Relaxed structures: AlAg

Biaxial strain was applied to AlAg in the (100) plane. Positive strain is tensile. Indices refer to the conventional cell of the ordered crystal (C2/m). On the cubic axes of the simpler crystal in which Al and Ag aren't told apart, (100) is of the type {111}. The atoms and the rest of the lattice relaxed, so that the only stress is the imposed one.

AlAg (C2/m), -1% biaxial strain in the (100) plane, relaxed in PBE (Quantum ESPRESSO):
{"group": "C2/m", "cell": {"a": 9.881, "b": 2.911, "c": 4.735, "beta": 97.1}, "sites": [["Ag", "4i", 0.1249, 0.5, 0.8621], ["Al", "4i", 0.1253, 0, 0.3647]]}

AlAg (C2/m), -0.5% biaxial strain in the (100) plane, relaxed in PBE (Quantum ESPRESSO):
{"group": "C2/m", "cell": {"a": 9.805, "b": 2.925, "c": 4.759, "beta": 97.24}, "sites": [["Ag", "4i", 0.1246, 0.5, 0.8613], ["Al", "4i", 0.1256, 0, 0.3647]]}

AlAg (C2/m), +0.5% biaxial strain in the (100) plane, relaxed in PBE (Quantum ESPRESSO):
{"group": "C2/m", "cell": {"a": 9.657, "b": 2.955, "c": 4.806, "beta": 97.71}, "sites": [["Ag", "4i", 0.1234, 0.5, 0.8592], ["Al", "4i", 0.1263, 0, 0.3648]]}

AlAg (C2/m), +1% biaxial strain in the (100) plane, relaxed in PBE (Quantum ESPRESSO):
{"group": "C2/m", "cell": {"a": 9.596, "b": 2.969, "c": 4.83, "beta": 97.99}, "sites": [["Ag", "4i", 0.1229, 0.5, 0.858], ["Al", "4i", 0.1266, 0, 0.3645]]}

AlAg (C2/m), +1% biaxial strain in the (100) plane, other dimensions held, relaxed in PBE (Quantum ESPRESSO):
{"group": "C2/m", "cell": {"a": 9.733, "b": 2.969, "c": 4.83, "beta": 97.46}, "sites": [["Ag", "4i", 0.1237, 0.5, 0.8597], ["Al", "4i", 0.1262, 0, 0.3649]]}
